Relaxed structures: GeO2

Biaxial strain was applied to GeO2 in the (110) plane. Positive strain is tensile. The atoms and the rest of the lattice relaxed, so that the only stress is the imposed one.

GeO2 (P42/mnm), relaxed in OFR2 (VASP):
{"group": "P4_2/mnm", "cell": {"a": 4.424, "c": 2.888}, "sites": [["Ge", "2a", 0, 0, 0], ["O", "4f", 0.194, 0.806, 0.5]]}

GeO2 (P42/mnm), -0.75% biaxial strain in the (110) plane, relaxed in r2SCAN (our DFT code):
{"group": "Cmmm", "cell": {"a": 6.19, "b": 6.253, "c": 2.849}, "sites": [["Ge", "2a", 0, 0, 0], ["Ge", "2c", 0, 0.5, 0.5], ["O", "4h", 0.1943, 0, 0.5], ["O", "4i", 0, 0.3057, 0]]}

GeO2 (P42/mnm), -0.75% biaxial strain in the (110) plane, relaxed in PBEsol (our DFT code):
{"group": "Cmmm", "cell": {"a": 6.215, "b": 6.278, "c": 2.863}, "sites": [["Ge", "2a", 0, 0, 0], ["Ge", "2c", 0, 0.5, 0.5], ["O", "4h", 0.194, 0, 0.5], ["O", "4i", 0, 0.306, 0]]}

GeO2 (P42/mnm), -0.75% biaxial strain in the (110) plane, relaxed in OFR2 (VASP):
{"group": "Cmmm", "cell": {"a": 6.209, "b": 6.271, "c": 2.866}, "sites": [["Ge", "2a", 0, 0, 0], ["Ge", "2c", 0, 0.5, 0.5], ["O", "4h", 0.1943, 0, 0.5], ["O", "4i", 0, 0.3057, 0]]}

GeO2 (P42/mnm), -0.75% biaxial strain in the (110) plane, relaxed in optB88-vdW (SIESTA):
{"group": "Cmmm", "cell": {"a": 6.315, "b": 6.376, "c": 2.928}, "sites": [["Ge", "2a", 0, 0, 0], ["Ge", "2c", 0, 0.5, 0.5], ["O", "4h", 0.1933, 0, 0.5], ["O", "4i", 0, 0.3067, 0]]}

GeO2 (P42/mnm), -1.5% biaxial strain in the (110) plane, relaxed in r2SCAN (our DFT code):
{"group": "Cmmm", "cell": {"a": 6.144, "b": 6.27, "c": 2.827}, "sites": [["Ge", "2a", 0, 0, 0], ["Ge", "2c", 0, 0.5, 0.5], ["O", "4h", 0.1947, 0, 0.5], ["O", "4i", 0, 0.3054, 0]]}

GeO2 (P42/mnm), -1.5% biaxial strain in the (110) plane, relaxed in PBEsol (our DFT code):
{"group": "Cmmm", "cell": {"a": 6.168, "b": 6.294, "c": 2.841}, "sites": [["Ge", "2a", 0, 0, 0], ["Ge", "2c", 0, 0.5, 0.5], ["O", "4h", 0.1944, 0, 0.5], ["O", "4i", 0, 0.3057, 0]]}

GeO2 (P42/mnm), -1.5% biaxial strain in the (110) plane, relaxed in OFR2 (VASP):
{"group": "Cmmm", "cell": {"a": 6.162, "b": 6.287, "c": 2.844}, "sites": [["Ge", "2a", 0, 0, 0], ["Ge", "2c", 0, 0.5, 0.5], ["O", "4h", 0.1946, 0, 0.5], ["O", "4i", 0, 0.3054, 0]]}

GeO2 (P42/mnm), -1.5% biaxial strain in the (110) plane, relaxed in optB88-vdW (SIESTA):
{"group": "Cmmm", "cell": {"a": 6.268, "b": 6.389, "c": 2.906}, "sites": [["Ge", "2a", 0, 0, 0], ["Ge", "2c", 0, 0.5, 0.5], ["O", "4h", 0.1936, 0, 0.5], ["O", "4i", 0, 0.3065, 0]]}

GeO2 (P42/mnm), -2.25% biaxial strain in the (110) plane, relaxed in r2SCAN (our DFT code):
{"group": "Cmmm", "cell": {"a": 6.097, "b": 6.287, "c": 2.806}, "sites": [["Ge", "2a", 0, 0, 0], ["Ge", "2c", 0, 0.5, 0.5], ["O", "4h", 0.195, 0, 0.5], ["O", "4i", 0, 0.305, 0]]}

GeO2 (P42/mnm), -2.25% biaxial strain in the (110) plane, relaxed in PBEsol (our DFT code):
{"group": "Cmmm", "cell": {"a": 6.121, "b": 6.31, "c": 2.819}, "sites": [["Ge", "2a", 0, 0, 0], ["Ge", "2c", 0, 0.5, 0.5], ["O", "4h", 0.1947, 0, 0.5], ["O", "4i", 0, 0.3053, 0]]}

GeO2 (P42/mnm), -2.25% biaxial strain in the (110) plane, relaxed in LDA (Quantum ESPRESSO):
{"group": "Cmmm", "cell": {"a": 6.06, "b": 6.249, "c": 2.804}, "sites": [["Ge", "2a", 0, 0, 0], ["Ge", "2c", 0, 0.5, 0.5], ["O", "4h", 0.1952, 0, 0.5], ["O", "4i", 0, 0.3047, 0]]}

GeO2 (P42/mnm), -2.25% biaxial strain in the (110) plane, relaxed in OFR2 (VASP):
{"group": "Cmmm", "cell": {"a": 6.115, "b": 6.307, "c": 2.823}, "sites": [["Ge", "2a", 0, 0, 0], ["Ge", "2c", 0, 0.5, 0.5], ["O", "4h", 0.1949, 0, 0.5], ["O", "4i", 0, 0.305, 0]]}

GeO2 (P42/mnm), -2.25% biaxial strain in the (110) plane, relaxed in optB88-vdW (SIESTA):
{"group": "Cmmm", "cell": {"a": 6.22, "b": 6.403, "c": 2.884}, "sites": [["Ge", "2a", 0, 0, 0], ["Ge", "2c", 0, 0.5, 0.5], ["O", "4h", 0.194, 0, 0.5], ["O", "4i", 0, 0.3062, 0]]}

GeO2 (P42/mnm), -2.25% biaxial strain in the (110) plane, other dimensions held, relaxed in r2SCAN (our DFT code):
{"group": "Cmmm", "cell": {"a": 6.097, "b": 6.237, "c": 2.806}, "sites": [["Ge", "2a", 0, 0, 0], ["Ge", "2c", 0, 0.5, 0.5], ["O", "4h", 0.1953, 0, 0.5], ["O", "4i", 0, 0.3047, 0]]}

GeO2 (P42/mnm), -2.25% biaxial strain in the (110) plane, other dimensions held, relaxed in PBEsol (our DFT code):
{"group": "Cmmm", "cell": {"a": 6.121, "b": 6.262, "c": 2.819}, "sites": [["Ge", "2a", 0, 0, 0], ["Ge", "2c", 0, 0.5, 0.5], ["O", "4h", 0.195, 0, 0.5], ["O", "4i", 0, 0.305, 0]]}

GeO2 (P42/mnm), -2.25% biaxial strain in the (110) plane, other dimensions held, relaxed in OFR2 (VASP):
{"group": "Cmmm", "cell": {"a": 6.115, "b": 6.256, "c": 2.823}, "sites": [["Ge", "2a", 0, 0, 0], ["Ge", "2c", 0, 0.5, 0.5], ["O", "4h", 0.1952, 0, 0.5], ["O", "4i", 0, 0.3047, 0]]}

GeO2 (P42/mnm), -2.25% biaxial strain in the (110) plane, other dimensions held, relaxed in optB88-vdW (SIESTA):
{"group": "Cmmm", "cell": {"a": 6.22, "b": 6.363, "c": 2.884}, "sites": [["Ge", "2a", 0, 0, 0], ["Ge", "2c", 0, 0.5, 0.5], ["O", "4h", 0.1942, 0, 0.5], ["O", "4i", 0, 0.3059, 0]]}
